Sr2SeSO6 (Pm)

Sr2SeSO6 was modelled from PbSO3 (P21/m) by replacing 50% of the S by Se in an ordered pattern, then replacing Pb by Sr.

How was it computed?
Structure relaxed by PBEsol in the program VASP. Also run on that structure: the hybrid HSE06@PBE (GPAW). Relaxed separately: the machine-learned potential SevenNet-l3i5.

Computing times, on virtual CPUs of a shared server
Method | k-points | One run
PBEsol (VASP) | 6×5×4 | not given
r2SCAN (VASP) | 6×5×4 | not given
HSE06@PBE (GPAW) | 3×3×2 | 2.2 min on 2 CPUs
SevenNet-l3i5 | n/a | under 1 s on 1 CPU
One run is the wall time to compute the 10-atom cell from scratch, at fixed geometry with those k-points, plus any analysis of its bands, orbitals and charges, which differs between methods.

The HSE06@PBE k-mesh misses a band edge, which was reached by a step of 0.44 eV along the PBEsol bands. The formation energy's elemental references include the S8 molecule.

What does the calculation predict?
Method | Band gap (eV) | Formation energy (eV/atom) | Volume per atom (Å³) | Bulk modulus (GPa)
PBEsol | 3.72 | −2.147 | 14.51 | n/a
HSE06@PBE | 5.21 | n/a | n/a | n/a
SevenNet-l3i5 | n/a | −2.033 | 15.47 | 44

In PBEsol the gap is nearly direct; the valence edge is mainly O p and S p; the conduction edge is mainly O p and Se p.

What is known of its stability?
At 0 K, SevenNet-l3i5 finds it unstable, with imaginary vibration in a supercell of 80 atoms (down to 37i cm⁻¹).

Where are the atoms?
{"space_group": "Pm (No. 6)", "abc_angstrom": [4.421, 5.352, 6.404], "angles": [90, 106.76, 90], "sites": [["O", "2c", 0.1741, 0.2274, 0.319], ["O", "2c", 0.814, 0.2555, 0.6665], ["O", "1a", 0.7047, 0, 0.1167], ["O", "1b", 0.3308, 0.5, 0.8876], ["Se", "1b", 0.9269, 0.5, 0.8453], ["S", "1a", 0.0664, 0, 0.1669], ["Sr", "1a", 0.3403, 0, 0.7153], ["Sr", "1b", 0.655, 0.5, 0.2971]]}